La2Ge2Te (R-3m)

The starting structure is a calculated one from the Alexandria database (agm005972045).

Method
Structure relaxed by PBEsol in a DFT program. Relaxed separately: the hybrid HSE06.

Computing times, on virtual CPUs of a shared Intel Xeon server
Method | k-points | One run
PBEsol | 10×10×10 | 72 s on 1 CPU
r2SCAN | 10×10×10 | 92 s on 1 CPU
HSEsol+SOC | 8×8×8 | 4.3 min on 16 CPUs
HSE06 | 8×8×8 | 63 s on 8 CPUs
One run is the wall time to compute the 5-atom cell from scratch, at fixed geometry with those k-points, plus any analysis of its bands, orbitals and charges, which differs between methods.

PBEsol: This metal's shear constants change too much with the k-mesh or smearing to give. The plasma energy is the unscreened one, from the bands' slopes on the Fermi surface, which was sampled on a fine grid of its own, and not on the k-mesh. It is not the plasmon's energy, which is shifted by transitions between bands. Among metals that have been measured, Drude fits to optical data mostly come within 10% of such values for simple and noble metals. They are up to about 40% lower for transition metals and their compounds, and lower still for strongly correlated ones. The mean over directions is a root mean square, and can be far from the value in any one direction: here the values in the basal plane and along c differ by a factor of up to 2.3. The product ρλ of resistivity and mean free path follows from the Fermi surface alone, which was sampled on a fine grid of its own, and not on the k-mesh. It assumes one mean free path λ for all electrons, and gives neither ρ nor λ by itself. The smaller it is, the less resistivity a thin film's or wire's surfaces add. As a guide to real films it is rough: among metals that have been measured, fits to resistivity against thickness match it for some, and are larger for most, at times tenfold. The mean over directions is a harmonic one, and can be far from the value in any one direction: here the values in the basal plane and along c differ by a factor of up to 4.0. HSE06 tends to make a metal's bands too wide and its moments too large, so a GGA is often nearer to measurement.

Structure
{"space_group": "R-3m (No. 166, hexagonal axes)", "abc_angstrom": [4.379, 4.379, 24.436], "angles": [90, 90, 120], "sites": [["Ge", "6c", 0, 0, 0.1717], ["Te", "3a", 0, 0, 0], ["La", "6c", 0, 0, 0.4171]]}

Properties
Property | PBEsol | HSE06
Formation energy (eV/atom) | −1.122 | −1.233
Volume per atom (Å³) | 27.06 | 27.93
Drude plasma energy (mean over directions), in eV | 3.45 | n/a
Resistivity times mean free path, ρλ (mean over directions), in 10⁻¹⁶ Ω m² | 24.6 | n/a

It has no band gap in PBEsol, and the states at the Fermi level are mainly La d and Ge p. It has none in HSEsol+SOC or HSE06 either.

Stability
At 0 K, HSE06 finds no imaginary vibration at the zone centre.